Relaxed structures: La2Sn2O7

In La2Sn2O7, one Sn atom in 8 was replaced by Cu or Cd. All runs used one cell of 44 atoms, in which the atoms and the lattice relaxed.

Cu substituting for Sn in La2Sn2O7 (Fd-3m), 1 in 8, spin-polarized, relaxed in HSE06:
{"group": "P2/m", "cell": {"a": 7.584, "b": 7.511, "c": 10.623, "beta": 90.23}, "sites": [["Cu", "1a", 0, 0, 0], ["La", "1b", 0, 0.5, 0], ["La", "1c", 0, 0, 0.5], ["La", "1e", 0.5, 0.5, 0], ["La", "1g", 0.5, 0, 0.5], ["La", "4o", 0.2491, 0.2462, 0.7536], ["O", "2m", 0.2498, 0, 0.3305], ["O", "2m", 0.2504, 0, 0.6236], ["O", "2m", 0.2535, 0, 0.9162], ["O", "2n", 0.2398, 0.5, 0.168], ["O", "2n", 0.2493, 0.5, 0.8761], ["O", "2n", 0.2494, 0.5, 0.5779], ["O", "4o", 0.0427, 0.2942, 0.3716], ["O", "4o", 0.0436, 0.1917, 0.1186], ["O", "4o", 0.4528, 0.2073, 0.1241], ["O", "4o", 0.4536, 0.2952, 0.3734], ["Sn", "1d", 0.5, 0, 0], ["Sn", "1f", 0, 0.5, 0.5], ["Sn", "1h", 0.5, 0.5, 0.5], ["Sn", "4o", 0.2485, 0.2472, 0.248]]}

Cu substituting for Sn in La2Sn2O7 (Fd-3m), 1 in 8, spin-polarized, relaxed in PBEsol:
{"group": "P2/m", "cell": {"a": 7.577, "b": 7.511, "c": 10.619, "beta": 90.24}, "sites": [["Cu", "1a", 0, 0, 0], ["La", "1b", 0, 0.5, 0], ["La", "1c", 0, 0, 0.5], ["La", "1e", 0.5, 0.5, 0], ["La", "1g", 0.5, 0, 0.5], ["La", "4o", 0.2491, 0.2463, 0.7536], ["O", "2m", 0.2498, 0, 0.3329], ["O", "2m", 0.2503, 0, 0.6237], ["O", "2m", 0.2529, 0, 0.9149], ["O", "2n", 0.2405, 0.5, 0.1661], ["O", "2n", 0.2495, 0.5, 0.8761], ["O", "2n", 0.2495, 0.5, 0.5802], ["O", "4o", 0.0407, 0.2923, 0.3717], ["O", "4o", 0.0412, 0.1943, 0.1191], ["O", "4o", 0.4552, 0.2093, 0.1242], ["O", "4o", 0.4555, 0.2931, 0.3733], ["Sn", "1d", 0.5, 0, 0], ["Sn", "1f", 0, 0.5, 0.5], ["Sn", "1h", 0.5, 0.5, 0.5], ["Sn", "4o", 0.2482, 0.247, 0.2478]]}

Cu substituting for Sn in La2Sn2O7 (Fd-3m), 1 in 8, spin-polarized, relaxed in r2SCAN:
{"group": "P2/m", "cell": {"a": 7.603, "b": 7.534, "c": 10.652, "beta": 90.21}, "sites": [["Cu", "1a", 0, 0, 0], ["La", "1b", 0, 0.5, 0], ["La", "1c", 0, 0, 0.5], ["La", "1e", 0.5, 0.5, 0], ["La", "1g", 0.5, 0, 0.5], ["La", "4o", 0.249, 0.2462, 0.7537], ["O", "2m", 0.25, 0, 0.3307], ["O", "2m", 0.2503, 0, 0.6236], ["O", "2m", 0.2531, 0, 0.9168], ["O", "2n", 0.2406, 0.5, 0.1681], ["O", "2n", 0.2494, 0.5, 0.5781], ["O", "2n", 0.2495, 0.5, 0.8761], ["O", "4o", 0.0429, 0.2943, 0.3718], ["O", "4o", 0.0437, 0.1928, 0.1192], ["O", "4o", 0.4532, 0.2072, 0.1243], ["O", "4o", 0.4535, 0.2952, 0.3734], ["Sn", "1d", 0.5, 0, 0], ["Sn", "1f", 0, 0.5, 0.5], ["Sn", "1h", 0.5, 0.5, 0.5], ["Sn", "4o", 0.2486, 0.2472, 0.248]]}

Cd substituting for Sn in La2Sn2O7 (Fd-3m), 1 in 8, spin-polarized, relaxed in HSE06:
{"group": "P2/m", "cell": {"a": 7.586, "b": 7.583, "c": 10.733, "beta": 90.05}, "sites": [["Cd", "1c", 0, 0, 0.5], ["La", "1a", 0, 0, 0], ["La", "1d", 0.5, 0, 0], ["La", "1f", 0, 0.5, 0.5], ["La", "1h", 0.5, 0.5, 0.5], ["La", "4o", 0.2493, 0.2503, 0.7504], ["O", "2m", 0.2489, 0, 0.1711], ["O", "2m", 0.25, 0, 0.8763], ["O", "2m", 0.2584, 0, 0.5903], ["O", "2n", 0.2501, 0.5, 0.921], ["O", "2n", 0.2522, 0.5, 0.6253], ["O", "2n", 0.2539, 0.5, 0.3281], ["O", "4o", 0.0398, 0.2186, 0.37], ["O", "4o", 0.0461, 0.2951, 0.1238], ["O", "4o", 0.4504, 0.2043, 0.3764], ["O", "4o", 0.4549, 0.2948, 0.1245], ["Sn", "1b", 0, 0.5, 0], ["Sn", "1e", 0.5, 0.5, 0], ["Sn", "1g", 0.5, 0, 0.5], ["Sn", "4o", 0.2509, 0.2507, 0.2485]]}

Cd substituting for Sn in La2Sn2O7 (Fd-3m), 1 in 8, spin-polarized, relaxed in PBEsol:
{"group": "P2/m", "cell": {"a": 7.573, "b": 7.583, "c": 10.724, "beta": 90.09}, "sites": [["Cd", "1a", 0, 0, 0], ["La", "1b", 0, 0.5, 0], ["La", "1c", 0, 0, 0.5], ["La", "1e", 0.5, 0.5, 0], ["La", "1g", 0.5, 0, 0.5], ["La", "4o", 0.2495, 0.25, 0.75], ["O", "2m", 0.2487, 0, 0.3311], ["O", "2m", 0.2502, 0, 0.6238], ["O", "2m", 0.2585, 0, 0.9078], ["O", "2n", 0.2503, 0.5, 0.5811], ["O", "2n", 0.2521, 0.5, 0.8747], ["O", "2n", 0.2541, 0.5, 0.1696], ["O", "4o", 0.0373, 0.2202, 0.1298], ["O", "4o", 0.0437, 0.2929, 0.3763], ["O", "4o", 0.4524, 0.2068, 0.1236], ["O", "4o", 0.4563, 0.2927, 0.3755], ["Sn", "1d", 0.5, 0, 0], ["Sn", "1f", 0, 0.5, 0.5], ["Sn", "1h", 0.5, 0.5, 0.5], ["Sn", "4o", 0.25, 0.2502, 0.2512]]}

Cd substituting for Sn in La2Sn2O7 (Fd-3m), 1 in 8, spin-polarized, relaxed in r2SCAN:
{"group": "P2/m", "cell": {"a": 7.603, "b": 7.606, "c": 10.762, "beta": 90.01}, "sites": [["Cd", "1a", 0, 0, 0], ["La", "1b", 0, 0.5, 0], ["La", "1c", 0, 0, 0.5], ["La", "1e", 0.5, 0.5, 0], ["La", "1g", 0.5, 0, 0.5], ["La", "4o", 0.2494, 0.2502, 0.7498], ["O", "2m", 0.2488, 0, 0.329], ["O", "2m", 0.2501, 0, 0.6237], ["O", "2m", 0.2591, 0, 0.9095], ["O", "2n", 0.2502, 0.5, 0.579], ["O", "2n", 0.2522, 0.5, 0.8747], ["O", "2n", 0.2545, 0.5, 0.172], ["O", "4o", 0.0398, 0.2191, 0.1303], ["O", "4o", 0.0461, 0.2951, 0.3764], ["O", "4o", 0.4502, 0.2046, 0.1236], ["O", "4o", 0.4547, 0.2948, 0.3755], ["Sn", "1d", 0.5, 0, 0], ["Sn", "1f", 0, 0.5, 0.5], ["Sn", "1h", 0.5, 0.5, 0.5], ["Sn", "4o", 0.2506, 0.2505, 0.2515]]}
